Relaxed structures: MoReTe4

In MoReTe4, every Mo atom was replaced by V or W. Each began in the structure of MoReTe4, and the atoms and the lattice relaxed within its symmetry.

VReTe4 (P-6m2), held on the lattice of MoReTe4, spin-polarized, relaxed in rev-vdW-DF2 (VASP):
{"group": "P-6m2", "cell": {"a": 3.594, "c": 13.709}, "sites": [["Re", "1c", "1/3", "2/3", 0], ["Te", "2g", 0, 0, 0.1262], ["Te", "2h", "1/3", "2/3", 0.3734], ["V", "1b", 0, 0, 0.5]]}
